Relaxed structures: In2Al4PAs5

Shear strain was applied to In2Al4PAs5 between [1-100] and [11-20]. The strain is the decrease of the right angle between them, in hundredths of a radian. Only the atoms relaxed in the strained cells.

In2Al4PAs5 (P3m1), +1.8% shear strain between [1-100] and [11-20], relaxed in PBEsol (VASP):
12
Lattice="3.2875 1.9176 0 -3.2535 1.8588 0 0 0 18.7393" pbc="T T T"
In -1.073 1.876 0.234
As 1.107 1.911 2.029
Al -1.074 1.871 3.452
P 0.034 3.773 4.891
Al -1.073 1.879 6.271
As 1.107 1.906 7.757
Al -1.073 1.878 9.221
As 0.034 3.767 10.707
Al -1.073 1.877 12.207
As 1.108 1.919 13.64
In -1.073 1.879 15.449
As 0.034 3.757 17.208

In2Al4PAs5 (P3m1), +3.6% shear strain between [1-100] and [11-20], relaxed in PBEsol (VASP):
12
Lattice="3.3045 1.9471 0 -3.2365 1.8293 0 0 0 18.7393" pbc="T T T"
In -1.057 1.864 0.233
As 1.124 1.932 2.031
Al -1.059 1.856 3.454
P 0.069 3.772 4.892
Al -1.055 1.872 6.273
As 1.125 1.924 7.758
Al -1.056 1.867 9.222
As 0.068 3.759 10.706
Al -1.056 1.867 12.206
As 1.126 1.942 13.638
In -1.056 1.869 15.447
As 0.066 3.74 17.207

In2Al4PAs5 (P3m1), +5.4% shear strain between [1-100] and [11-20], relaxed in PBEsol (VASP):
12
Lattice="3.3215 1.9765 0 -3.2195 1.7999 0 0 0 18.7393" pbc="T T T"
In -1.043 1.854 0.23
As 1.141 1.949 2.034
Al -1.044 1.84 3.456
P 0.105 3.771 4.895
Al -1.035 1.865 6.274
As 1.143 1.942 7.76
Al -1.037 1.859 9.223
As 0.104 3.753 10.705
Al -1.037 1.855 12.206
As 1.145 1.962 13.634
In -1.042 1.86 15.446
As 0.094 3.726 17.205
